Crystal record: LiZr3 (Cmcm)

This crystal was derived from MgZr3 (Cmcm) by replacing Mg by Li.

Structure relaxed by PBEsol in a DFT program. Relaxed separately: the hybrid HSE06 and the machine-learned potential PET-MAD-S 1.6.

Computing times, on virtual CPUs of a shared AMD EPYC server
Method | k-points | One run
PBEsol | 7×7×7 | 33 s on 1 CPU
r2SCAN | 7×7×7 | 35 s on 1 CPU
HSE06 | 6×6×6 | 47 s on 4 CPUs
PET-MAD-S 1.6 | n/a | under 1 s on 1 CPU
One run is the wall time to compute the 8-atom cell from scratch, at fixed geometry with those k-points, plus any analysis of its bands, orbitals and charges, which differs between methods.

The resistivity is only the part that phonons cause in a perfect, ordered crystal, by the Boltzmann equation with harmonic phonons and no thermal expansion. In tests, half of 74 compounds measured 1.1 to 2 times r2SCAN's value, or 1.2 to 2.1 times PBEsol's, in part from their defects. A quarter measured more, carbides often several times as much, and a few about a third less than was computed. With a mean free path under about 3 nm a real metal's resistivity begins to saturate. That is left out, and may be why PBEsol puts titanium's and vanadium's about 25% high. The mean over directions is the inverse of the mean conductivity, and is near a polycrystal's value. HSE06 tends to make a metal's bands too wide and its moments too large, so a GGA is often nearer to measurement.

Property | Method and value
Formation energy (eV/atom) | PBEsol gives 0.192, HSE06 gives 0.250, PET-MAD-S 1.6 gives 0.173
Volume per atom (Å³) | PBEsol gives 20.97, HSE06 gives 22.01, PET-MAD-S 1.6 gives 22.08
Resistivity from phonons at 300 K (mean over directions), in μΩ cm | PBEsol gives 86
Bulk modulus (GPa) | PBEsol gives 69, PET-MAD-S 1.6 gives 60

It has no band gap in PBEsol, and the states at the Fermi level are mainly Zr d. It has none in HSE06 either.

At 0 K, PBEsol finds no imaginary vibration in a supercell of 64 atoms. In PBEsol it is unstable against its elements.

Orthorhombic, Cmcm (No. 63), with a = 6.461 Å, b = 10.435 Å, c = 4.976 Å
Li 4c (0, 0.0970, 3/4)
Zr 4c (0, 0.4081, 1/4), 8g (0.256, 0.1544, 1/4)